Computed properties of Fe4CoTl5 (P4/mmm)

This crystal was derived from Fe4CoAl5 (P4/mmm) by replacing Al by Tl.

Structure relaxed by PBEsol in the program VASP. Relaxed separately: the machine-learned potential SevenNet-l3i5.

Computing times, on virtual CPUs of a shared Intel Xeon server
Method | k-points | One run
PBEsol (VASP) | 11×11×2 | not given
SevenNet-l3i5 | n/a | under 1 s on 1 CPU
PBEsol+DMFT (w2dynamics) | 12×12×2 | 19 min on 8 CPUs
One run is the wall time to compute the 10-atom cell from scratch, at fixed geometry with those k-points, plus any analysis of its bands, orbitals and charges, which differs between methods. DMFT's k-points and times are for primitive cells, which can have fewer atoms, and one run covers its bands and all the iterations of its loop.

A machine-learned potential finds that this structure, once disturbed, distorts and gains at least 188 meV per atom. The anisotropy is the energy with the spins across an axis, as a mean over such directions, less that with them along it. Here that axis is the crystal's main axis of symmetry. It is the spin-orbit part alone, with no dipolar or shape energy, for a perfectly ordered crystal at 0 K, from the magnetic force theorem on a finer k-mesh than the one listed (in the first method, 20×20×4). In tests on 17 metals, PBEsol gave the measured sign for 16, but came within a factor of two for only 10. The spins were started parallel, and another order may lie lower.

Method | Formation energy (eV/atom) | Spin moment per atom (μB) | Volume per atom (Å³) | Magnetocrystalline anisotropy (positive for an easy axis), in meV/atom
PBEsol | 0.646 | 1.01 | 16.52 | −0.049
SevenNet-l3i5 | 0.661 | n/a | 17.44 | n/a

It has no band gap in PBEsol, and the states at the Fermi level are mainly Fe d. With levels on about a quarter more k-points along each axis than its usual fine mesh, PBEsol gives a magnetocrystalline anisotropy (positive for an easy axis) of −0.061 meV/atom. BEEF-vdW in the program VASP has no result, as it relaxes the crystal to another structure. r2SCAN in the program GPAW has no result, as it relaxes the crystal to another structure. Dynamical mean-field theory (PBEsol+DMFT in w2dynamics; U = 7.3 eV and J = 0.88 eV on Co d; U = 6.6 eV and J = 0.82 eV on Fe d) describes the paramagnet at 600 K. Such results depend on U and J. The paramagnet is a metal whose carriers scatter strongly off the large moments of Fe, so no mass enhancement is given. It has unscreened d moments of up to 2.1 μB.

At 0 K, SevenNet-l3i5 finds it unstable, with imaginary vibration in a supercell of 40 atoms (down to 35i cm⁻¹). In PBEsol it is unstable against its elements.

The crystal is tetragonal (P4/mmm). Its primitive cell in POSCAR format:
Fe4CoTl5
1.0
3.1812 0 0
0 3.1812 0
0 0 16.3259
Tl Fe Co
5 4 1
Direct
0.5 0.5 0.5
0.5 0.5 0.0964
0.5 0.5 0.9036
0.5 0.5 0.2991
0.5 0.5 0.7009
0 0 0.1996
0 0 0.8004
0 0 0.3986
0 0 0.6014
0 0 0